La2Sc3Ga2N7 (I4mm)

La2Sc3Ga2N7 was derived from Y2Sc3Ga2N7 (I4mm; itself made from ScN by substitution) by replacing Y by La.

How was it computed?
We optimised the atoms and lattice with plane-wave r2SCAN in VASP, keeping the symmetry. For comparison we relaxed it with PBEsol (VASP) and the machine-learned potential MACE-MPA-0.

Computing times, on virtual CPUs of a shared Intel Xeon server
Method | k-points | One run
r2SCAN (VASP) | 10×10×10 | 5.7 min on 16 CPUs
PBEsol (VASP) | 10×10×10 | 5.5 min on 8 CPUs
MS0 (VASP) | 10×10×10 | 11 min on 4 CPUs
MACE-MPA-0 | n/a | under 1 s on 1 CPU
One run is the wall time to compute the 14-atom cell from scratch, at fixed geometry with those k-points, plus any analysis of its bands, orbitals and charges, which differs between methods.

A machine-learned potential finds that this structure, once disturbed, distorts and gains at least 60 meV per atom. The density of states is a broadened average over interpolated bands, and can be 20% or more from the value at the Fermi level itself.

What does the calculation predict?
Method | Formation energy (eV/atom) | Volume per atom (Å³) | Density of states within 0.4 eV of E_F (states/eV per atom)
r2SCAN | −1.267 | 13.32 | 0.23
PBEsol | −1.179 | 13.02 | 0.24
MACE-MPA-0 | −1.076 | 13.50 | n/a

It has no band gap in r2SCAN, and the states at the Fermi level are mainly N p.

What is known of its stability?
At 0 K, MACE-MPA-0 finds it unstable, with imaginary vibration at the zone centre (down to 229i cm⁻¹).

Where are the atoms?
{"space_group": "I4mm (No. 107)", "abc_angstrom": [3.268, 3.268, 34.924], "angles": [90, 90, 90], "sites": [["N", "2a", 0, 0, 0.0893], ["N", "2a", 0, 0, 0.6536], ["N", "2a", 0, 0, 0.2139], ["N", "2a", 0, 0, 0.7755], ["N", "2a", 0, 0, 0.3392], ["N", "2a", 0, 0, 0.9331], ["N", "2a", 0, 0, 0.5252], ["Sc", "2a", 0, 0, 0.5852], ["Sc", "2a", 0, 0, 0.15], ["Sc", "2a", 0, 0, 0.2728], ["Ga", "2a", 0, 0, 0.7103], ["Ga", "2a", 0, 0, 0.8318], ["La", "2a", 0, 0, 0.0078], ["La", "2a", 0, 0, 0.4122]]}